Orthorhombic Cs2LiSbI6 from first principles

Cs2LiSbI6 was derived from Cs2LiSbBr6 (C2; itself made from CsPbCl3 by substitution) by replacing Br by I.

Method
PBE: plane-wave DFT (VASP), gave the structure
PET-OMat-S: machine-learned potential, relaxed for itself

Computing times, on virtual CPUs of a shared server
Method | k-points | One run
PBE (VASP) | 5×5×2 | 4.1 min on 2 CPUs
r2SCAN+D3(BJ) (VASP) | 5×5×2 | 7.4 min on 4 CPUs
PET-OMat-S | n/a | under 1 s on 1 CPU
One run is the wall time to compute the 10-atom cell from scratch, at fixed geometry with those k-points, plus any analysis of its bands, orbitals and charges, which differs between methods.

A machine-learned potential finds that this structure, once disturbed, distorts and gains at least 17 meV per atom. The formation energy's elemental references include the I2 molecule.

Structure
The crystal is orthorhombic (Amm2). Its primitive cell in fractional coordinates:
a, b, c = 6.049, 6.049, 12.824 Å; α, β, γ = 90°, 90°, 90.7°
Li 0.9888 0.0112 0
I 0.9986 0.0014 0.2656
I 0.9907 0.5091 0
I 0.5174 0.9557 0.5
I 0.9986 0.0014 0.7344
I 0.0443 0.4826 0.5
I 0.4909 0.0093 0
Sb 0.9896 0.0104 0.5
Cs 0.4905 0.5095 0.1957
Cs 0.4905 0.5095 0.8043

Li has 6 I at 3.01 to 3.41 Å; Sb has 6 I at 2.87 to 3.21 Å.

Stability
At 0 K, PET-OMat-S finds a vibration that is very soft or unstable.

Properties
Formation energy (eV/atom): PBE gives −1.097, PET-OMat-S gives −1.098
Volume per atom (Å³): PBE gives 46.92, PET-OMat-S gives 46.91

It has no band gap in PBE.